CrPt2CoO4 (P-1)

The starting structure is that of PtCoO2 (R-3m), with half of the Co replaced by Cr in one ordered arrangement.

We optimised the atoms and lattice with plane-wave PBEsol, keeping the symmetry. For comparison we relaxed it with the machine-learned potential PET-OMat-S.

Computing times, on virtual CPUs of a shared Intel Xeon (Granite Rapids) server
Method | k-points | One run
PBEsol | 6×7×5 | 2.1 min on 12 CPUs
PET-OMat-S | n/a | under 1 s on 1 CPU
One run is the wall time to compute the 16-atom cell from scratch, at fixed geometry with those k-points, plus any analysis of its bands, orbitals and charges, which differs between methods.

The relaxed crystal lies within 0.1 Å of the higher symmetry C2/m. In a test of crystals so near a higher symmetry, about one in twenty had stopped over 1 meV per atom short of its minimum. The density of states is a broadened average over interpolated bands, and can be 20% or more from the value at the Fermi level itself. PBEsol often misses the gap of magnetic compounds like this one. Bulk CrPt2CoO4 was computed with one antiparallel order, which can lower its symmetry. At its relaxed geometry under PBEsol, the parallel order ends about 75 meV per magnetic atom higher, and no other order was tried.

The crystal is triclinic (P-1). Its 16-atom cell in POSCAR format:
CrPt2CoO4
1.0
-0.0082 2.9251 -4.8592
-1.2698 2.5858 4.8592
6.231 0 -0.0001
O Cr Co Pt
8 2 2 4
Direct
0.9476 0.1362 0.1657
0.0524 0.8638 0.8343
0.9428 0.6437 0.1718
0.0572 0.3564 0.8282
0.4476 0.6362 0.1657
0.5524 0.3638 0.8343
0.4428 0.1436 0.1718
0.5572 0.8564 0.8282
0.75 0.25 0
0.25 0.75 0
0.25 0.25 0
0.75 0.75 0
0.9976 0.7536 0.5031
0.0024 0.2464 0.4969
0.4976 0.2536 0.5031
0.5024 0.7464 0.4969

Method | Formation energy (eV/atom) | Volume per atom (Å³) | Bulk modulus (GPa) | Density of states within 0.4 eV of E_F (states/eV per atom)
PBEsol | −1.130 | 10.43 | n/a | 0.26
PET-OMat-S | n/a | 11.09 | 195 | n/a

It has no band gap in PBEsol, and the states at the Fermi level are mainly Pt d.

At 0 K, PET-OMat-S finds no imaginary vibration at the zone centre.